Computed properties of CsBeAs (C2/m)

This crystal was built from CsZnAs (C2/m) by replacing Zn by Be.

How was it computed?
r2SCAN: meta-GGA DFT (our DFT code), gave the structure
HSE06: hybrid DFT (our DFT code), at the r2SCAN geometry
PBEsol: plane-wave DFT (our DFT code), relaxed for itself
PET-MAD-S 1.6: machine-learned potential, relaxed for itself

Computing times, on virtual CPUs of a shared AMD EPYC server
Method | k-points | One run
r2SCAN (our DFT code) | 7×7×4 | 50 s on 1 CPU
PBEsol (our DFT code) | 7×7×4 | 31 s on 1 CPU
TASK (VASP) | 7×7×4 | not given
ωB97X (VASP) | 4×4×3 | not given
HSE06 (our DFT code) | 4×4×3 | 53 s on 1 CPU
PET-MAD-S 1.6 | n/a | under 1 s on 1 CPU
One run is the wall time to compute the 6-atom cell from scratch, at fixed geometry with those k-points, plus any analysis of its bands, orbitals and charges, which differs between methods.

What does the calculation predict?
Band gap (eV): r2SCAN gives 1.87, HSE06 gives 2.20, PBEsol gives 1.45
Formation energy (eV/atom): r2SCAN gives −0.582, PBEsol gives −0.430, PET-MAD-S 1.6 gives −0.568
Volume per atom (Å³): r2SCAN gives 29.27, PBEsol gives 27.94, PET-MAD-S 1.6 gives 29.35
Mean static permittivity: r2SCAN gives 9.5, PBEsol gives 10.5
Bulk modulus (GPa): PBEsol gives 25, PET-MAD-S 1.6 gives 25
Harmonic-mean electron mass (m_e): r2SCAN gives 0.733, PBEsol gives 0.638
Mean electronic permittivity: r2SCAN gives 5.43, PBEsol gives 6.36
Shear modulus (GPa): PBEsol gives 13, PET-MAD-S 1.6 gives 13

In r2SCAN the gap is indirect; the valence edge is mainly As p; the conduction edge is mainly Be p and Cs d. ωB97X typically makes a semiconductor's gap 4.2 eV too wide. The hybrid ωB97X in the program VASP disagrees on the band gap, giving 6.43 eV.

What is known of its stability?
At 0 K, r2SCAN finds no imaginary vibration at the zone centre.

Where are the atoms?
Monoclinic, C2/m (No. 12), with a = 14.148 Å, b = 3.876 Å, c = 6.695 Å, β = 106.9°
Be 4i (0.7838, 0, 0.075)
As 4i (0.3564, 0, 0.190)
Cs 4i (0.0905, 0, 0.311)